Orthorhombic Mn2Ni2SiGe from first principles

The starting structure is Materials Project mp-1221860.

Method
VASP relaxed the atoms and the lattice in PBE, with PBE PAW potentials (Si, Mn_pv, Ni_pv, Ge_d), a 520 eV cutoff, Gaussian smearing of 0.1 eV and 7×4×5 k-points along the computed cell's own vectors. The spins are collinear and spin–orbit coupling is left out, so no moment has an orbital part. An atom's moment is the part within a sphere round it, so the atoms' moments needn't add up to the cell's. In a test, such moments on V to Ni lay typically 0.2 to 0.4 μB from measured ordered moments. In a test, a search of spin orders like the one below ended with antiparallel spins for three in four known antiferromagnets, and with parallel ones for seven in eight ferromagnets.

Computing times, on virtual CPUs of a shared server
Method | k-points | Work | Runs | Total CPU time
PBE (VASP) | 7×4×5 | 1 cell of 12 atoms, relaxed | 6 | 3.8 h
A total includes any relaxation, mostly from another method's geometry, and further runs for band edges, spin states, other properties or references, whose cells and meshes can differ.

The PBE formation energy is against the pure elements, each relaxed by the same method, and has no fitted corrections. In a test on known compounds, such values lay typically 0.05 eV per atom from measured enthalpies, and over 0.18 in one case of ten. It doesn't show whether the crystal is stable against other compounds.

Structure
The crystal is orthorhombic, Pmc21 (No. 26), with a = 3.603 Å, b = 7.005 Å, c = 5.928 Å. These and the sites are of the conventional cell, and the computed one has 12 atoms.

Element | Site | Position | Spin moment in PBE (μB)
Si | 2b | 1/2, 0.6205, 0.2436 | −0.09
Mn | 2b | 1/2, 0.0797, 0.9630 | 2.90
Mn | 2a | 0, 0.4275, 0.0299 | 2.87
Ni | 2b | 1/2, 0.3168, 0.3621 | 0.15
Ni | 2a | 0, 0.1993, 0.6470 | 0.16
Ge | 2a | 0, 0.1213, 0.2544 | −0.12

Results
Net spin moment of the 12-atom cell: PBE gives 11.58 μB
Formation energy: PBE gives −0.360 eV/atom
Volume: PBE gives 12.47 Å³ per atom

In PBE the state given has parallel spins, and no gap or one of under 0.1 eV. Its spins started with sizes of 4 μB on Mn and 1.5 μB on Ni. The crystal was first relaxed from a start with parallel spins, and two other patterns of signs were then tried at that geometry. The first state is the one given. The nearest other had antiparallel spins that cancel, and lay 100 meV per atom of Mn above it. An order that wasn't tried may lie lower. The relaxation kept the symmetry of the atoms and their starting spins. Any distortions of under 0.02 Å were then averaged out.